BaLi2Al (Cmcm)

This crystal was derived from BaZn2Al (Cmcm) by replacing Zn by Li.

Method
The geometry is from PBEsol (VASP, 520 eV cutoff) under symmetry constraints. Single-point runs followed with r2SCAN (GPAW). Values from the machine-learned potential MACE-MPA-0 and BEEF-vdW (VASP) follow a separate relaxation.

Computing times, on virtual CPUs of a shared Intel Xeon server
Method | k-points | One run
PBEsol (VASP) | 9×9×5 | not given
BEEF-vdW (VASP) | 9×9×5 | not given
r2SCAN (GPAW) | 9×9×5 | 4.6 min on 6 CPUs
MACE-MPA-0 | n/a | under 1 s on 1 CPU
One run is the wall time to compute the 8-atom cell from scratch, at fixed geometry with those k-points, plus any analysis of its bands, orbitals and charges, which differs between methods.

A machine-learned potential finds that this structure, once disturbed, distorts and gains at least 5 meV per atom. BEEF-vdW is a GGA with nonlocal correlation for dispersion forces, fitted with surface chemistry in mind. The density of states is a broadened average over interpolated bands, and can be 20% or more from the value at the Fermi level itself.

Properties
Formation energy (eV/atom): PBEsol gives −0.031, MACE-MPA-0 gives −0.050, BEEF-vdW gives −0.034
Volume per atom (Å³): PBEsol gives 27.84, MACE-MPA-0 gives 28.40, BEEF-vdW gives 28.62
Bulk modulus (GPa): MACE-MPA-0 gives 19
Density of states at E_F (states/eV per atom): PBEsol gives 0.79, r2SCAN gives 0.72, BEEF-vdW gives 0.81

It has no band gap in PBEsol, and the states at the Fermi level are mainly Al p and Ba d.

Stability
At 0 K, MACE-MPA-0 finds no imaginary vibration in a supercell of 64 atoms.

Structure
Orthorhombic, Cmcm (No. 63), with a = 4.913 Å, b = 11.910 Å, c = 7.614 Å
Al 4c (0, 0.2099, 1/4)
Li 8f (0, 0.6676, 0.064)
Ba 4c (0, 0.0759, 3/4)